Crystal record: K2Li2SeTe (P4mm)

The starting structure is a calculated one from the Open Quantum Materials Database.

How was it computed?
We optimised the atoms and lattice with plane-wave r2SCAN in VASP, keeping the symmetry. For comparison we relaxed it with PBEsol (Quantum ESPRESSO).

Computing times, on virtual CPUs of a shared Intel Xeon server
Method | k-points | One run
r2SCAN (VASP) | 6×6×3 | not given
PBEsol (Quantum ESPRESSO) | 6×6×3 | 4.5 min on 1 CPU
mBJ (VASP) | 6×6×3 | not given
MS-PBEl (VASP) | 6×6×3 | not given
TPSSh (VASP) | 3×3×2 | not given
HSE06 (VASP) | 4×4×2 | not given
One run is the wall time to compute the 6-atom cell from scratch, at fixed geometry with those k-points, plus any analysis of its bands, orbitals and charges, which differs between methods. Semilocal runs correct the energies, forces and stresses of HSE06 (VASP) for a coarse k-mesh, and a single run's time leaves them out.

Spin-orbit coupling is left out of the gap, though the crystal holds Te. A mobility here is the drift mobility that phonons alone allow, with no impurities, defects or alloy disorder; a Hall mobility can be 0.6 to 2 times that. It is from the Boltzmann equation at the r2SCAN geometry, with bands fitted to a separate HSE06 run and spin–orbit coupling added. The phonons and couplings are PBEsol's, as the program for them takes no meta-GGA. The phonons are adjusted to match the speeds of sound and zone-centre vibrations of r2SCAN (VASP), and PBEsol's permittivity is lowered by a rule tuned to measured ones. In tests with r2SCAN the mobility was 0.7 to 1.2 times the highest measured one for the purest crystals (Si, Ge, GaAs and InP). Across 33 crystals this ratio was typically 1.3, as it was with PBEsol, and between 0.8 and 5 in four cases out of five. A change of under about 10% can be numerical.

What does the calculation predict?
Property | Method and value
Band gap (eV) | r2SCAN gives 3.01, PBEsol gives 2.39
Formation energy (eV/atom) | r2SCAN gives −1.335, PBEsol gives −1.133
Volume per atom (Å³) | r2SCAN gives 27.17, PBEsol gives 26.26
Electron mobility at 300 K (mean over directions), in cm²/(V s) | r2SCAN gives 84.0

In r2SCAN the valence edge is mainly Te p and Se p; the conduction edge is mainly Se s, K s and Te s. mBJ in the program VASP disagrees on the band gap, giving 4.00 eV.

What is known of its stability?
At 0 K, r2SCAN finds no imaginary vibration at the zone centre.

Where are the atoms?
The crystal is tetragonal (P4mm). Its primitive cell in extended XYZ format, in Å:
6
Lattice="4.6592 0 0 0 4.6592 0 0 0 7.5084" pbc="T T T"
Li 2.33 0 5.128
Li 0 2.33 5.128
K 0 0 7.501
K 2.33 2.33 2.406
Se 2.33 2.33 6.488
Te 0 0 3.547